Relaxed structures: ZrIn15S16

A second Zr atom was put on In sites at different distances from the first, in Zr-doped InS. All runs used one cell of 32 atoms, in which the atoms and the lattice relaxed.

ZrIn15S16 (Cm), relaxed in PBEsol:
{"group": "Cm", "cell": {"a": 7.898, "b": 15.758, "c": 11.347, "beta": 90.18}, "sites": [["In", "2a", 0.0014, 0, 0.1041], ["In", "2a", 0.0029, 0.5, 0.1322], ["In", "2a", 0.4991, 0, 0.8822], ["In", "4b", 0.0022, 0.2531, 0.1344], ["In", "4b", 0.228, 0.3743, 0.6227], ["In", "4b", 0.2431, 0.128, 0.623], ["In", "4b", 0.2604, 0.125, 0.3746], ["In", "4b", 0.2694, 0.3763, 0.3755], ["In", "4b", 0.4978, 0.2617, 0.8852], ["S", "2a", 0.0005, 0.5, 0.3574], ["S", "2a", 0.0024, 0, 0.3347], ["S", "2a", 0.4965, 0, 0.6552], ["S", "2a", 0.4984, 0.5, 0.619], ["S", "4b", 0.0018, 0.2485, 0.3598], ["S", "4b", 0.2313, 0.1141, 0.853], ["S", "4b", 0.2432, 0.3708, 0.1509], ["S", "4b", 0.2562, 0.1296, 0.1497], ["S", "4b", 0.2685, 0.3862, 0.8516], ["S", "4b", 0.4973, 0.2484, 0.6614], ["Zr", "2a", 0.0002, 0, 0.8315]]}

ZrIn15S16 (Cm), relaxed in r2SCAN:
{"group": "Cm", "cell": {"a": 8.101, "b": 16.002, "c": 11.384, "beta": 90.02}, "sites": [["In", "2a", 0.0246, 0.5, 0.1324], ["In", "2a", 0.0262, 0, 0.1069], ["In", "2a", 0.4856, 0, 0.8831], ["In", "4b", 0.0164, 0.256, 0.1333], ["In", "4b", 0.2068, 0.3767, 0.621], ["In", "4b", 0.2212, 0.131, 0.62], ["In", "4b", 0.2801, 0.1265, 0.3747], ["In", "4b", 0.289, 0.3773, 0.3777], ["In", "4b", 0.4908, 0.2684, 0.8862], ["S", "2a", 0.0013, 0, 0.6213], ["S", "2a", 0.0014, 0, 0.3351], ["S", "2a", 0.4927, 0, 0.3556], ["S", "2a", 0.4942, 0, 0.6569], ["S", "4b", 0.2273, 0.1139, 0.8482], ["S", "4b", 0.2388, 0.373, 0.1552], ["S", "4b", 0.2544, 0.1324, 0.1523], ["S", "4b", 0.2695, 0.3874, 0.8473], ["S", "4b", 0.4969, 0.2463, 0.6643], ["S", "4b", 0.4977, 0.2525, 0.3572], ["Zr", "2a", 0.4962, 0.5, 0.8342]]}

ZrIn7S8 (Cm), close pair, relaxed in PBEsol:
{"group": "Cm", "cell": {"a": 7.824, "b": 15.573, "c": 11.927, "beta": 90.02}, "sites": [["In", "2a", 0.0004, 0.5, 0.8782], ["In", "2a", 0.4996, 0, 0.1218], ["In", "4b", 0.0004, 0.245, 0.8774], ["In", "4b", 0.2418, 0.3724, 0.3775], ["In", "4b", 0.2425, 0.3725, 0.6227], ["In", "4b", 0.2574, 0.1276, 0.3773], ["In", "4b", 0.2582, 0.1276, 0.6225], ["In", "4b", 0.4996, 0.255, 0.1225], ["S", "2a", 0.0003, 0, 0.6286], ["S", "2a", 0.0004, 0.5, 0.6578], ["S", "2a", 0.4996, 0, 0.3422], ["S", "2a", 0.4997, 0.5, 0.3714], ["S", "4b", 0.0003, 0.2505, 0.6586], ["S", "4b", 0.2281, 0.1147, 0.1471], ["S", "4b", 0.2291, 0.1148, 0.8527], ["S", "4b", 0.271, 0.3852, 0.1473], ["S", "4b", 0.2719, 0.3853, 0.8529], ["S", "4b", 0.4997, 0.2495, 0.3414], ["Zr", "2a", 0.0006, 0, 0.8274], ["Zr", "2a", 0.4995, 0.5, 0.1726]]}

ZrIn7S8 (started in Cm), close pair, relaxed in r2SCAN:
{"group": "C2/m", "cell": {"a": 7.903, "b": 15.76, "c": 12.07, "beta": 90.02}, "sites": [["In", "4i", 0.0003, 0.5, 0.3786], ["In", "8j", 0.0002, 0.2409, 0.3778], ["In", "8j", 0.2405, 0.372, 0.8779], ["In", "8j", 0.2409, 0.372, 0.1222], ["S", "4i", 0.0002, 0.5, 0.1594], ["S", "4i", 0.0002, 0, 0.1293], ["S", "8j", 0.0002, 0.2509, 0.161], ["S", "8j", 0.2279, 0.1139, 0.6492], ["S", "8j", 0.2286, 0.114, 0.3508], ["Zr", "4i", 0.0004, 0, 0.3257]]}

ZrIn7S8 (P1), middle pair, relaxed in PBEsol:
32
Lattice="-7.8591 0.0007 0.0074 3.9222 -0.0014 7.8601 -0.0002 11.5244 -0.0013" pbc="T T T"
Zr -0.019 1.851 0.011
In -0.012 10.298 0.014
S -3.788 4.006 0.161
S -0.146 4.317 0.192
S -1.818 1.444 1.775
S -6.035 1.756 1.813
Zr -1.944 3.91 1.957
In -5.816 4.397 2.007
In -1.96 6.988 1.952
In -5.933 7.274 1.973
S -2.006 9.625 2.022
S -5.849 9.851 2.045
S -3.764 3.881 3.741
In 0.057 1.313 3.836
S -0.133 3.935 3.811
In -3.892 9.95 3.88
In -0.018 9.932 3.939
S -3.981 7.377 4.028
S 0.046 7.351 3.994
In -3.946 1.295 4.097
In -1.954 4.467 5.739
S -1.924 9.91 5.804
S 1.907 9.933 5.832
In 1.971 7.352 5.886
S 2.092 1.825 6.017
In 1.901 4.447 5.992
In -2.014 7.337 5.952
S -2.136 1.88 6.094
In -0.085 1.364 7.829
S -0.059 7.436 7.79
S -3.899 7.66 7.81
In 0.026 10.012 7.857

ZrIn7S8 (P1), middle pair, relaxed in r2SCAN:
32
Lattice="-7.9706 0.0015 0.0167 3.9686 -0.0219 7.973 -0.0014 11.578 -0.0308" pbc="T T T"
Zr -0.081 1.856 0.05
S -0.126 4.346 0.15
S -3.828 3.968 0.163
S -1.871 1.437 1.834
S -6.141 1.818 1.839
Zr -1.916 3.928 1.935
In -5.839 4.441 2.028
In -2.074 7.019 2.008
In -6.081 7.307 1.991
S -2.061 9.645 2.04
S -5.92 9.861 2.068
S -3.801 3.822 3.745
In 0.054 1.305 3.788
S -0.129 3.909 3.863
In -3.922 10.016 3.886
S 0.071 7.435 3.99
In 0.017 9.998 4.003
S -4.09 7.458 4.107
In -3.98 1.28 4.283
In -2.02 4.483 5.691
S -1.91 9.884 5.836
In 1.953 7.34 5.922
S 1.898 9.904 5.936
S 2.1 1.853 6.094
In -2.078 7.326 6.056
S -2.199 1.942 6.228
In 1.916 4.456 6.171
In -0.162 1.323 7.948
S -0.083 7.482 7.878
S -3.941 7.698 7.903
In -3.926 10.323 7.932
In 0.081 10.036 7.951

ZrIn7S8 (Cm), far pair, relaxed in PBEsol:
{"group": "Cm", "cell": {"a": 7.992, "b": 15.61, "c": 11.533, "beta": 90.05}, "sites": [["In", "2a", 0.0004, 0.5, 0.902], ["In", "2a", 0.4999, 0.5, 0.098], ["In", "4b", 0, 0.267, 0.1205], ["In", "4b", 0.2371, 0.3746, 0.625], ["In", "4b", 0.2409, 0.1259, 0.3749], ["In", "4b", 0.2592, 0.1258, 0.6252], ["In", "4b", 0.2628, 0.3747, 0.375], ["In", "4b", 0.4999, 0.267, 0.8795], ["S", "2a", 0.0001, 0, 0.3292], ["S", "2a", 0.0003, 0.5, 0.381], ["S", "2a", 0.4997, 0, 0.6708], ["S", "2a", 0.4999, 0.5, 0.619], ["S", "4b", 0.0003, 0.2482, 0.3393], ["S", "4b", 0.227, 0.115, 0.8535], ["S", "4b", 0.2274, 0.3848, 0.1469], ["S", "4b", 0.2725, 0.3849, 0.853], ["S", "4b", 0.2729, 0.115, 0.1466], ["S", "4b", 0.4997, 0.2482, 0.6607], ["Zr", "2a", 0.0001, 0, 0.8292], ["Zr", "2a", 0.5, 0, 0.1708]]}

ZrIn7S8 (Cm), far pair, relaxed in r2SCAN:
{"group": "Cm", "cell": {"a": 8.363, "b": 16.097, "c": 11.445, "beta": 90.34}, "sites": [["In", "2a", 0.0204, 0.5, 0.8965], ["In", "2a", 0.4792, 0.5, 0.1035], ["In", "4b", 0.0022, 0.2228, 0.8822], ["In", "4b", 0.2015, 0.3786, 0.6211], ["In", "4b", 0.2259, 0.1328, 0.626], ["In", "4b", 0.2742, 0.1328, 0.374], ["In", "4b", 0.2985, 0.3786, 0.3789], ["In", "4b", 0.4979, 0.2228, 0.1178], ["S", "2a", 0.0052, 0.5, 0.6685], ["S", "2a", 0.0102, 0, 0.6207], ["S", "2a", 0.4899, 0, 0.3793], ["S", "2a", 0.4947, 0.5, 0.3315], ["S", "4b", 0.0032, 0.2572, 0.6658], ["S", "4b", 0.2186, 0.3856, 0.1582], ["S", "4b", 0.2213, 0.1118, 0.8555], ["S", "4b", 0.2787, 0.1118, 0.1445], ["S", "4b", 0.2814, 0.3856, 0.8418], ["S", "4b", 0.4969, 0.2572, 0.3343], ["Zr", "2a", 0.0096, 0, 0.8313], ["Zr", "2a", 0.4903, 0, 0.1687]]}
